Relaxed structures: Hf2NiSi2

One point defect at a time was put into Hf2NiSi2: Si vacancy; Ni-on-Si antisite; Ni vacancy. The perfect cell has 30 atoms. Its lattice was held, and the atoms relaxed.

A neutral Si vacancy in Hf2NiSi2 (P4/mbm), 30-atom cell, relaxed in r2SCAN:
29
Lattice="6.1783 0 4.066 0 6.1783 4.066 -6.1783 -6.1783 4.066" pbc="T T T"
Ni 0.007 0.018 2.049
Hf 1.121 4.21 3.904
Hf -4.135 -5.113 4.074
Hf 1.056 -2.034 4.069
Hf -2.028 -1.057 4.062
Hf 2.028 1.053 4.066
Hf -1.045 2.044 4.112
Si -2.273 -5.362 6.096
Si -5.317 -3.901 6.098
Si 0.835 -3.945 6.105
Ni -3.051 -3.198 6.109
Si -0.855 -2.255 6.105
Si 2.238 -0.851 6.121
Ni -0.029 0.004 6.083
Si -2.345 0.744 6.095
Si 3.937 0.848 6.109
Si 0.856 2.28 6.088
Ni -3.085 3.06 6.083
Ni 3.107 3.096 6.115
Si -0.809 3.946 6.088
Si 2.228 5.317 6.076
Hf -1.049 -4.138 8.103
Hf -2.024 -1.046 8.14
Hf 2.032 1.062 8.128
Hf -1.075 2.014 8.114
Hf 4.143 5.117 8.132
Hf 1.112 -1.977 8.271
Si -0.812 -2.228 10.164
Ni -0.109 0.038 10.175

A neutral Si vacancy in Hf2NiSi2 (P4/mbm), 30-atom cell, relaxed in PBEsol:
29
Lattice="6.1472 0 4.054 0 6.1472 4.054 -6.1472 -6.1472 4.054" pbc="T T T"
Ni 0.004 0.016 2.042
Hf 1.118 4.191 3.879
Hf -4.113 -5.088 4.06
Hf 1.047 -2.026 4.057
Hf -2.022 -1.052 4.053
Hf 2.021 1.043 4.053
Hf -1.039 2.035 4.103
Si -2.254 -5.328 6.076
Si -5.293 -3.896 6.081
Si 0.837 -3.922 6.089
Ni -3.04 -3.166 6.09
Si -0.849 -2.236 6.089
Si 2.218 -0.856 6.106
Ni -0.029 0.009 6.067
Si -2.338 0.735 6.077
Si 3.921 0.847 6.092
Si 0.858 2.265 6.068
Ni -3.065 3.045 6.067
Ni 3.09 3.078 6.096
Si -0.809 3.931 6.068
Si 2.21 5.284 6.054
Hf -1.04 -4.114 8.081
Hf -2.015 -1.04 8.114
Hf 2.022 1.052 8.107
Hf -1.067 2.007 8.084
Hf 4.117 5.094 8.107
Hf 1.109 -1.965 8.262
Si -0.822 -2.22 10.135
Ni -0.092 0.033 10.144

A neutral Ni-on-Si antisite in Hf2NiSi2 (P4/mbm), 30-atom cell, relaxed in r2SCAN:
30
Lattice="6.1783 0 4.066 0 6.1783 4.066 -6.1783 -6.1783 4.066" pbc="T T T"
Ni 0.005 0.015 2.042
Hf 1.095 4.184 3.998
Hf -4.158 -5.139 4.05
Hf 1.053 -2.036 4.067
Hf -2.044 -1.071 4.075
Hf 2.031 1.053 4.073
Hf -1.05 2.04 4.087
Si -2.262 -5.351 6.096
Si -5.303 -3.908 6.099
Si 0.825 -3.928 6.101
Ni -3.049 -3.175 6.097
Si -0.839 -2.264 6.101
Ni -3.893 -0.804 6.098
Si 2.247 -0.843 6.104
Ni -0.016 0.002 6.095
Si -2.303 0.786 6.089
Si 3.932 0.842 6.113
Si 0.846 2.265 6.094
Ni -3.087 3.073 6.095
Ni 3.105 3.094 6.108
Si -0.825 3.936 6.094
Si 2.243 5.332 6.097
Hf -1.046 -4.135 8.141
Hf -2.05 -1.069 8.116
Hf 2.018 1.045 8.141
Hf -1.076 2.013 8.103
Hf 4.142 5.12 8.139
Hf 1.096 -1.993 8.197
Si -0.819 -2.214 10.165
Ni -0.086 0.041 10.163

A neutral Ni-on-Si antisite in Hf2NiSi2 (P4/mbm), 30-atom cell, relaxed in PBEsol:
30
Lattice="6.1472 0 4.054 0 6.1472 4.054 -6.1472 -6.1472 4.054" pbc="T T T"
Ni 0.004 0.014 2.037
Hf -4.135 -5.117 4.038
Hf 1.086 4.16 3.981
Hf 1.046 -2.028 4.056
Hf -2.038 -1.065 4.064
Hf 2.024 1.043 4.06
Hf -1.041 2.032 4.075
Si -2.246 -5.32 6.077
Si -5.276 -3.897 6.08
Si 0.828 -3.911 6.084
Ni -3.034 -3.152 6.079
Si -0.837 -2.245 6.084
Ni -3.873 -0.799 6.08
Si 2.229 -0.845 6.088
Ni -0.014 0.003 6.076
Si -2.285 0.789 6.071
Si 3.916 0.842 6.095
Si 0.847 2.248 6.076
Ni -3.071 3.06 6.076
Ni 3.087 3.077 6.091
Si -0.825 3.921 6.076
Si 2.225 5.299 6.076
Hf -1.038 -4.112 8.116
Hf -2.043 -1.062 8.092
Hf 2.009 1.036 8.118
Hf -1.067 2.007 8.08
Hf 4.117 5.097 8.114
Hf 1.088 -1.986 8.178
Si -0.824 -2.203 10.134
Ni -0.078 0.039 10.133

A neutral Ni vacancy in Hf2NiSi2 (P4/mbm), 30-atom cell, relaxed in r2SCAN:
{"group": "P-1", "cell": {"a": 7.396, "b": 7.396, "c": 9.637, "alpha": 72.33, "beta": 72.33, "gamma": 72.41}, "sites": [["Hf", "2i", 0.1078, 0.6104, 0.2186], ["Hf", "2i", 0.1604, 0.0058, 0.6676], ["Hf", "2i", 0.1725, 0.3267, 0.9994], ["Hf", "2i", 0.2247, 0.7235, 0.4486], ["Hf", "2i", 0.4417, 0.9433, 0.8849], ["Hf", "2i", 0.4953, 0.3393, 0.3338], ["Ni", "1a", 0, 0, 0], ["Ni", "2i", 0.1694, 0.1687, 0.3315], ["Ni", "2i", 0.3334, 0.333, 0.665], ["Si", "2i", 0.1218, 0.6219, 0.744], ["Si", "2i", 0.1349, 0.365, 0.5], ["Si", "2i", 0.1997, 0.9668, 0.1663], ["Si", "2i", 0.2137, 0.7095, 0.9237], ["Si", "2i", 0.4557, 0.9545, 0.4105], ["Si", "2i", 0.4682, 0.6974, 0.1653]]}

A neutral Ni vacancy in Hf2NiSi2 (P4/mbm), 30-atom cell, relaxed in PBEsol:
{"group": "P-1", "cell": {"a": 7.364, "b": 7.364, "c": 9.592, "alpha": 72.4, "beta": 72.4, "gamma": 72.36}, "sites": [["Hf", "2i", 0.1074, 0.6092, 0.2195], ["Hf", "2i", 0.1608, 0.0049, 0.6685], ["Hf", "2i", 0.1703, 0.3259, 0.0002], ["Hf", "2i", 0.2253, 0.7227, 0.4479], ["Hf", "2i", 0.4427, 0.9451, 0.8844], ["Hf", "2i", 0.4947, 0.338, 0.3341], ["Ni", "1a", 0, 0, 0], ["Ni", "2i", 0.1683, 0.1677, 0.332], ["Ni", "2i", 0.3338, 0.3333, 0.6654], ["Si", "2i", 0.1227, 0.6219, 0.7435], ["Si", "2i", 0.1353, 0.3637, 0.5003], ["Si", "2i", 0.1993, 0.9661, 0.1663], ["Si", "2i", 0.2176, 0.7076, 0.9252], ["Si", "2i", 0.4549, 0.9541, 0.4103], ["Si", "2i", 0.4696, 0.694, 0.1631]]}
